Hexagonal Zn3GeAl from first principles

This crystal was modelled from Zn3GaAl (P63mc) by replacing Ga by Ge.

How was it computed?
We optimised the atoms and lattice with plane-wave r2SCAN in our DFT code, keeping the symmetry. For comparison we relaxed it with PBEsol (our DFT code), the machine-learned potential PET-OMat-S and SG4 (VASP).

Computing times, on virtual CPUs of a shared AMD EPYC server
Method | k-points | One run
r2SCAN (our DFT code) | 13×13×1 | 38 s on 1 CPU
r2SCAN (VASP) | 13×13×1 | not given
PBEsol (our DFT code) | 13×13×1 | 23 s on 1 CPU
SG4 (VASP) | 13×13×1 | not given
HSE06 (our DFT code) | 12×12×1 | 43 s on 4 CPUs
HSEsol (our DFT code) | 12×12×1 | 46 s on 4 CPUs
PET-OMat-S | n/a | under 1 s on 1 CPU
One run is the wall time to compute the 10-atom cell from scratch, at fixed geometry with those k-points, plus any analysis of its bands, orbitals and charges, which differs between methods.

A machine-learned potential finds that this structure, once disturbed, distorts and gains at least 16 meV per atom. SG4 is a GGA for solids, built on the semiclassical atom's expansion to fourth order. The density of states is a broadened average over interpolated bands, and can be 20% or more from the value at the Fermi level itself. A review of the runs doubts the density of states from r2SCAN (our DFT code), PBEsol (our DFT code), SG4 (VASP), HSE06 (our DFT code) and HSEsol (our DFT code), as the k-mesh, or the interpolation on it, may be too coarse.

Where are the atoms?
The crystal is hexagonal (P63mc). Its primitive cell in extended XYZ format, in Å:
10
Lattice="2.8879 0 0 -1.444 2.501 0 0 0 21.774" pbc="T T T"
Al 0 1.667 8.741
Al 1.444 0.834 19.628
Zn 0 0 0.013
Zn 0 0 10.9
Zn 0 1.667 2.095
Zn 1.444 0.834 12.982
Zn 0 1.667 17.484
Zn 1.444 0.834 6.597
Ge 0 0 4.35
Ge 0 0 15.237

What does the calculation predict?
Method | Formation energy (eV/atom) | Volume per atom (Å³) | Density of states at E_F (states/eV per atom) | Highest phonon at Γ (cm⁻¹)
r2SCAN | 0.158 | 15.73 | 0.27 | n/a
PBEsol | 0.092 | 15.60 | 0.29 | 269
PET-OMat-S | 0.091 | 16.40 | n/a | 248
SG4 | 0.071 | 15.56 | 0.28 | n/a

It has no band gap in r2SCAN. It has none in HSE06 or HSEsol either. With 17×17×2 k-points in place of 13×13×1, r2SCAN gives a density of states at E_F of 0.32 states/eV per atom.

What is known of its stability?
At 0 K, PBEsol finds a vibration that is very soft or unstable. In r2SCAN it is unstable against its elements.